Computed properties of CaCdZn5Se7 (R3m)

CaCdZn5Se7 was modelled from MgCdZn5O7 (R3m; itself made from ZnO by substitution) by replacing O by Se, then replacing Mg by Ca.

The geometry is from r2SCAN (our DFT code, 500 eV cutoff) under symmetry constraints. Single-point runs followed with the hybrid HSE06 (our DFT code). Values from PBEsol (our DFT code) follow a separate relaxation.

Computing times, on virtual CPUs of a shared AMD EPYC server
Method | k-points | One run
r2SCAN (our DFT code) | 8×8×8 | 3.6 min on 6 CPUs
r2SCAN (VASP) | 8×8×8 | not given
PBEsol (our DFT code) | 8×8×8 | 3.9 min on 2 CPUs
TASK (VASP) | 8×8×8 | not given
HSE06 (our DFT code) | 8×8×8 | 3.5 min on 16 CPUs
One run is the wall time to compute the 14-atom cell from scratch, at fixed geometry with those k-points, plus any analysis of its bands, orbitals and charges, which differs between methods.

A machine-learned potential finds that this structure, once disturbed, distorts and gains at least 22 meV per atom.

The crystal is trigonal (R3m). Its primitive cell in POSCAR format:
CaCdZn5Se7
1.0
2.0501 3.5509 0
-2.0501 3.5509 0
0 -2.3672 24.0727
Se Ca Zn Cd
7 1 5 1
Direct
0.3192 0.3192 0.9577
0.6079 0.6079 0.8238
0.8966 0.8966 0.6898
0.1852 0.1852 0.5557
0.4665 0.4665 0.3994
0.7417 0.7417 0.2251
0.0306 0.0306 0.0917
0.4269 0.4269 0.2808
0.9967 0.9967 0.99
0.2853 0.2853 0.856
0.574 0.574 0.722
0.8627 0.8627 0.588
0.7079 0.7079 0.1236
0.1488 0.1488 0.4463

At 0 K, the machine-learned potential PET-OMat-S finds a vibration that is very soft or unstable.

Property | r2SCAN | HSE06 | PBEsol
Band gap (eV) | 1.66 | 2.13 | 1.06
Formation energy (eV/atom) | −0.957 | n/a | −0.766
Volume per atom (Å³) | 25.03 | n/a | 24.53
Harmonic-mean electron mass (m_e) | 0.143 | 0.150 | 0.108

In r2SCAN the gap is nearly direct; the valence edge is mainly Se p; the conduction edge is mainly Zn s and Se s. TASK in the program VASP disagrees on the band gap, giving 2.70 eV. The hybrid DD-r2SCANH in our DFT code has no result, as it needs a permittivity, and no sound one was reached.